Relaxed structures: W2MoO9

In W2MoO9, a fraction x of the W atoms was replaced by Re. Every composition used one cell of 12 atoms with 2 of these sites, and the atoms and the lattice relaxed.

W2MoO9 (P-3m1), unstable to distortion according to a learned potential, relaxed in r2SCAN+rVV10 (VASP):
{"group": "P-3m1", "cell": {"a": 5.371, "c": 6.577}, "sites": [["Mo", "1b", 0, 0, 0.5], ["O", "3e", 0, 0.5, 0], ["O", "6i", 0.1663, 0.3326, 0.334], ["W", "2d", "1/3", "2/3", 0.1673]]}

W2MoO9 (P-3m1), unstable to distortion according to a learned potential, relaxed in optB88-vdW (SIESTA):
{"group": "P-3m1", "cell": {"a": 5.417, "c": 6.635}, "sites": [["Mo", "1b", 0, 0, 0.5], ["O", "3e", 0, 0.5, 0], ["O", "6i", 0.1665, 0.3331, 0.3336], ["W", "2d", "1/3", "2/3", 0.1671]]}

ReWMoO9 (P3m1), relaxed in r2SCAN+rVV10 (VASP):
{"group": "P3m1", "cell": {"a": 5.351, "c": 6.55}, "sites": [["Mo", "1a", 0, 0, 0.4966], ["O", "3d", 0.1664, 0.3328, 0.3346], ["O", "3d", 0.3364, 0.1682, 0.6694], ["O", "3d", 0.5013, 0.0027, 0.9984], ["Re", "1c", "2/3", "1/3", 0.8302], ["W", "1b", "1/3", "2/3", 0.1661]]}

ReWMoO9 (P3m1), relaxed in optB88-vdW (SIESTA):
{"group": "P3m1", "cell": {"a": 5.392, "c": 6.603}, "sites": [["Mo", "1a", 0, 0, 0.4983], ["O", "3d", 0.1666, 0.3333, 0.3337], ["O", "3d", 0.337, 0.1685, 0.6697], ["O", "3d", 0.5017, 0.0033, 0.9977], ["Re", "1c", "2/3", "1/3", 0.8315], ["W", "1b", "1/3", "2/3", 0.1671]]}

Re2MoO9 (P-3m1), relaxed in r2SCAN+rVV10 (VASP):
{"group": "P-3m1", "cell": {"a": 5.327, "c": 6.531}, "sites": [["Mo", "1b", 0, 0, 0.5], ["O", "3e", 0, 0.5, 0], ["O", "6i", 0.1678, 0.3355, 0.3315], ["Re", "2d", "1/3", "2/3", 0.1677]]}

Re2MoO9 (P-3m1), relaxed in optB88-vdW (SIESTA):
{"group": "P-3m1", "cell": {"a": 5.364, "c": 6.576}, "sites": [["Mo", "1b", 0, 0, 0.5], ["O", "3e", 0, 0.5, 0], ["O", "6i", 0.1682, 0.3364, 0.3307], ["Re", "2d", "1/3", "2/3", 0.1674]]}
